Relaxed structures: Ba4SbSe2Br

In Ba4SbSe2Br, one Se atom in 8 was replaced by P or S. All runs used one cell of 32 atoms, in which the atoms and the lattice relaxed.

Ba4SbSe2Br (I4/mmm), relaxed in optB88-vdW (SIESTA):
{"group": "I4/mmm", "cell": {"a": 6.776, "c": 13.583}, "sites": [["Ba", "4c", 0, 0.5, 0], ["Ba", "4e", 0, 0, 0.2455], ["Br", "2b", 0, 0, 0.5], ["Sb", "2a", 0, 0, 0], ["Se", "4d", 0, 0.5, 0.25]]}

P substituting for Se in Ba4SbSe2Br (I4/mmm), 1 in 8, relaxed in r2SCAN (VASP):
{"group": "I-42m", "cell": {"a": 9.58, "c": 27.273}, "sites": [["Ba", "4e", 0, 0, 0.1233], ["Ba", "4e", 0, 0, 0.3798], ["Ba", "8h", 0, 0.5, 0.1241], ["Ba", "8i", 0.2434, 0.2434, 0.4986], ["Ba", "8i", 0.25, 0.25, 0.2512], ["Br", "8i", 0.2491, 0.2491, 0.1251], ["P", "2b", 0, 0, 0.5], ["Sb", "8i", 0.2492, 0.2492, 0.8742], ["Se", "2a", 0, 0, 0], ["Se", "4c", 0, 0.5, 0], ["Se", "4d", 0, 0.5, 0.25], ["Se", "4e", 0, 0, 0.2494]]}

P substituting for Se in Ba4SbSe2Br (I4/mmm), 1 in 8, relaxed in PBEsol (Quantum ESPRESSO):
{"group": "I-42m", "cell": {"a": 9.436, "c": 26.859}, "sites": [["Ba", "4e", 0, 0, 0.1234], ["Ba", "4e", 0, 0, 0.3794], ["Ba", "8h", 0, 0.5, 0.1242], ["Ba", "8i", 0.2436, 0.2436, 0.4988], ["Ba", "8i", 0.2499, 0.2499, 0.7505], ["Br", "8i", 0.2491, 0.2491, 0.1246], ["P", "2b", 0, 0, 0.5], ["Sb", "8i", 0.2493, 0.2493, 0.8738], ["Se", "2a", 0, 0, 0], ["Se", "4c", 0, 0.5, 0], ["Se", "4d", 0, 0.5, 0.25], ["Se", "4e", 0, 0, 0.2496]]}

P substituting for Se in Ba4SbSe2Br (I4/mmm), 1 in 8, relaxed in optB88-vdW (SIESTA):
{"group": "I-42m", "cell": {"a": 9.556, "c": 27.165}, "sites": [["Ba", "4e", 0, 0, 0.1233], ["Ba", "4e", 0, 0, 0.3798], ["Ba", "8h", 0, 0.5, 0.1241], ["Ba", "8i", 0.2435, 0.2435, 0.4988], ["Ba", "8i", 0.25, 0.25, 0.7511], ["Br", "8i", 0.2492, 0.2492, 0.1251], ["P", "2b", 0, 0, 0.5], ["Sb", "8i", 0.2493, 0.2493, 0.8743], ["Se", "2a", 0, 0, 0], ["Se", "4c", 0, 0.5, 0], ["Se", "4d", 0, 0.5, 0.25], ["Se", "4e", 0, 0, 0.2494]]}

S substituting for Se in Ba4SbSe2Br (I4/mmm), 1 in 8, relaxed in r2SCAN (VASP):
{"group": "I-42m", "cell": {"a": 9.59, "c": 27.221}, "sites": [["Ba", "4e", 0, 0, 0.1244], ["Ba", "4e", 0, 0, 0.3774], ["Ba", "8h", 0, 0.5, 0.1252], ["Ba", "8i", 0.2469, 0.2469, 0.4978], ["Ba", "8i", 0.2498, 0.2498, 0.2524], ["Br", "8i", 0.2498, 0.2498, 0.6249], ["S", "2b", 0, 0, 0.5], ["Sb", "8i", 0.2497, 0.2497, 0.3753], ["Se", "2a", 0, 0, 0], ["Se", "4c", 0, 0.5, 0], ["Se", "4d", 0, 0.5, 0.25], ["Se", "4e", 0, 0, 0.2503]]}

S substituting for Se in Ba4SbSe2Br (I4/mmm), 1 in 8, relaxed in PBEsol (Quantum ESPRESSO):
{"group": "I-42m", "cell": {"a": 9.45, "c": 26.803}, "sites": [["Ba", "4e", 0, 0, 0.1245], ["Ba", "4e", 0, 0, 0.3775], ["Ba", "8h", 0, 0.5, 0.1252], ["Ba", "8i", 0.2468, 0.2468, 0.4983], ["Ba", "8i", 0.2498, 0.2498, 0.2519], ["Br", "8i", 0.2499, 0.2499, 0.6249], ["S", "2b", 0, 0, 0.5], ["Sb", "8i", 0.2497, 0.2497, 0.3752], ["Se", "2a", 0, 0, 0], ["Se", "4c", 0, 0.5, 0], ["Se", "4d", 0, 0.5, 0.25], ["Se", "4e", 0, 0, 0.2505]]}

S substituting for Se in Ba4SbSe2Br (I4/mmm), 1 in 8, relaxed in optB88-vdW (SIESTA):
{"group": "I-42m", "cell": {"a": 9.564, "c": 27.112}, "sites": [["Ba", "4e", 0, 0, 0.1245], ["Ba", "4e", 0, 0, 0.3774], ["Ba", "8h", 0, 0.5, 0.1252], ["Ba", "8i", 0.2469, 0.2469, 0.498], ["Ba", "8i", 0.2498, 0.2498, 0.2523], ["Br", "8i", 0.2499, 0.2499, 0.625], ["S", "2b", 0, 0, 0.5], ["Sb", "8i", 0.2497, 0.2497, 0.3753], ["Se", "2a", 0, 0, 0], ["Se", "4c", 0, 0.5, 0], ["Se", "4d", 0, 0.5, 0.25], ["Se", "4e", 0, 0, 0.2505]]}
